Relaxed structures: GaAlNP

In GaAlNP, every P atom was replaced by As or Sb. Each began in the structure of GaAlNP, and the atoms and the lattice relaxed within its symmetry.

GaAlNP (R3m), relaxed in r2SCAN:
{"group": "R3m", "cell": {"a": 3.49, "c": 34.846}, "sites": [["Al", "3a", 0, 0, 0.5072], ["Al", "3a", 0, 0, 0.7441], ["Ga", "3a", 0, 0, 0.0066], ["Ga", "3a", 0, 0, 0.2446], ["N", "3a", 0, 0, 0.0631], ["N", "3a", 0, 0, 0.5614], ["P", "3a", 0, 0, 0.3117], ["P", "3a", 0, 0, 0.8114]]}

GaAlNP (R3m), relaxed in PBEsol:
{"group": "R3m", "cell": {"a": 3.48, "c": 34.918}, "sites": [["Al", "3a", 0, 0, 0.2562], ["Al", "3a", 0, 0, 0.4925], ["Ga", "3a", 0, 0, 0.7556], ["Ga", "3a", 0, 0, 0.9932], ["N", "3a", 0, 0, 0.4383], ["N", "3a", 0, 0, 0.9369], ["P", "3a", 0, 0, 0.1889], ["P", "3a", 0, 0, 0.6885]]}

GaAlNP (R3m), relaxed in r2SCAN+SOC:
{"group": "R3m", "cell": {"a": 3.491, "c": 34.844}, "sites": [["Al", "3a", 0, 0, 0.5072], ["Al", "3a", 0, 0, 0.7441], ["Ga", "3a", 0, 0, 0.0066], ["Ga", "3a", 0, 0, 0.2445], ["N", "3a", 0, 0, 0.0631], ["N", "3a", 0, 0, 0.5614], ["P", "3a", 0, 0, 0.3117], ["P", "3a", 0, 0, 0.8114]]}

GaAlNP (R3m), relaxed in HSE06:
{"group": "R3m", "cell": {"a": 3.488, "c": 34.855}, "sites": [["Al", "3a", 0, 0, 0.2557], ["Al", "3a", 0, 0, 0.4929], ["Ga", "3a", 0, 0, 0.7557], ["Ga", "3a", 0, 0, 0.9932], ["N", "3a", 0, 0, 0.4387], ["N", "3a", 0, 0, 0.9369], ["P", "3a", 0, 0, 0.1885], ["P", "3a", 0, 0, 0.6884]]}

GaAlNAs (R3m), relaxed in r2SCAN:
{"group": "R3m", "cell": {"a": 3.558, "c": 35.785}, "sites": [["Al", "3a", 0, 0, 0.5087], ["Al", "3a", 0, 0, 0.7433], ["As", "3a", 0, 0, 0.3113], ["As", "3a", 0, 0, 0.811], ["Ga", "3a", 0, 0, 0.0083], ["Ga", "3a", 0, 0, 0.2431], ["N", "3a", 0, 0, 0.0631], ["N", "3a", 0, 0, 0.5612]]}

GaAlNAs (R3m), relaxed in r2SCAN+SOC:
{"group": "R3m", "cell": {"a": 3.558, "c": 35.786}, "sites": [["Al", "3a", 0, 0, 0.2567], ["Al", "3a", 0, 0, 0.4913], ["As", "3a", 0, 0, 0.189], ["As", "3a", 0, 0, 0.6887], ["Ga", "3a", 0, 0, 0.7569], ["Ga", "3a", 0, 0, 0.9917], ["N", "3a", 0, 0, 0.4388], ["N", "3a", 0, 0, 0.9369]]}

GaAlNAs (R3m), relaxed in HSE06:
{"group": "R3m", "cell": {"a": 3.557, "c": 35.782}, "sites": [["Al", "3a", 0, 0, 0.2567], ["Al", "3a", 0, 0, 0.4914], ["As", "3a", 0, 0, 0.1889], ["As", "3a", 0, 0, 0.6888], ["Ga", "3a", 0, 0, 0.757], ["Ga", "3a", 0, 0, 0.9916], ["N", "3a", 0, 0, 0.4388], ["N", "3a", 0, 0, 0.9369]]}

GaAlNSb (R3m), unstable to distortion according to a learned potential, relaxed in r2SCAN:
{"group": "R3m", "cell": {"a": 3.125, "c": 52.864}, "sites": [["Al", "3a", 0, 0, 0.2573], ["Al", "3a", 0, 0, 0.4749], ["Ga", "3a", 0, 0, 0.759], ["Ga", "3a", 0, 0, 0.9728], ["N", "3a", 0, 0, 0.4392], ["N", "3a", 0, 0, 0.9339], ["Sb", "3a", 0, 0, 0.2045], ["Sb", "3a", 0, 0, 0.7082]]}

GaAlNSb (R3m), unstable to distortion according to a learned potential, relaxed in PBEsol:
{"group": "R3m", "cell": {"a": 3.117, "c": 51.035}, "sites": [["Al", "3a", 0, 0, 0.2578], ["Al", "3a", 0, 0, 0.4762], ["Ga", "3a", 0, 0, 0.7585], ["Ga", "3a", 0, 0, 0.9752], ["N", "3a", 0, 0, 0.4391], ["N", "3a", 0, 0, 0.9347], ["Sb", "3a", 0, 0, 0.2028], ["Sb", "3a", 0, 0, 0.7057]]}

GaAlNSb (R3m), unstable to distortion according to a learned potential, relaxed in r2SCAN+SOC:
{"group": "R3m", "cell": {"a": 3.125, "c": 52.904}, "sites": [["Al", "3a", 0, 0, 0.2574], ["Al", "3a", 0, 0, 0.4748], ["Ga", "3a", 0, 0, 0.759], ["Ga", "3a", 0, 0, 0.9729], ["N", "3a", 0, 0, 0.4391], ["N", "3a", 0, 0, 0.9339], ["Sb", "3a", 0, 0, 0.2046], ["Sb", "3a", 0, 0, 0.7082]]}

GaAlNSb (R3m), unstable to distortion according to a learned potential, relaxed in HSE06:
{"group": "R3m", "cell": {"a": 3.126, "c": 51.714}, "sites": [["Al", "3a", 0, 0, 0.5243], ["Al", "3a", 0, 0, 0.7426], ["Ga", "3a", 0, 0, 0.0259], ["Ga", "3a", 0, 0, 0.241], ["N", "3a", 0, 0, 0.0658], ["N", "3a", 0, 0, 0.5607], ["Sb", "3a", 0, 0, 0.2931], ["Sb", "3a", 0, 0, 0.7966]]}

GaAlNAs (R3m), held on the lattice of GaAlNP, relaxed in r2SCAN:
{"group": "R3m", "cell": {"a": 3.491, "c": 34.845}, "sites": [["Al", "3a", 0, 0, 0.5087], ["Al", "3a", 0, 0, 0.743], ["As", "3a", 0, 0, 0.3109], ["As", "3a", 0, 0, 0.8107], ["Ga", "3a", 0, 0, 0.0083], ["Ga", "3a", 0, 0, 0.2429], ["N", "3a", 0, 0, 0.0637], ["N", "3a", 0, 0, 0.5619]]}

GaAlNAs (R3m), held on the lattice of GaAlNP, relaxed in PBEsol:
{"group": "R3m", "cell": {"a": 3.48, "c": 34.918}, "sites": [["Al", "3a", 0, 0, 0.2575], ["Al", "3a", 0, 0, 0.4908], ["As", "3a", 0, 0, 0.1897], ["As", "3a", 0, 0, 0.6894], ["Ga", "3a", 0, 0, 0.7575], ["Ga", "3a", 0, 0, 0.9913], ["N", "3a", 0, 0, 0.4377], ["N", "3a", 0, 0, 0.936]]}

GaAlNAs (R3m), held on the lattice of GaAlNP, relaxed in r2SCAN+SOC:
{"group": "R3m", "cell": {"a": 3.49, "c": 34.844}, "sites": [["Al", "3a", 0, 0, 0.5087], ["Al", "3a", 0, 0, 0.743], ["As", "3a", 0, 0, 0.3109], ["As", "3a", 0, 0, 0.8107], ["Ga", "3a", 0, 0, 0.0083], ["Ga", "3a", 0, 0, 0.2429], ["N", "3a", 0, 0, 0.0637], ["N", "3a", 0, 0, 0.5619]]}

GaAlNAs (R3m), held on the lattice of GaAlNP, relaxed in HSE06:
{"group": "R3m", "cell": {"a": 3.488, "c": 34.856}, "sites": [["Al", "3a", 0, 0, 0.257], ["Al", "3a", 0, 0, 0.4913], ["As", "3a", 0, 0, 0.1893], ["As", "3a", 0, 0, 0.6892], ["Ga", "3a", 0, 0, 0.7572], ["Ga", "3a", 0, 0, 0.9916], ["N", "3a", 0, 0, 0.4382], ["N", "3a", 0, 0, 0.9363]]}
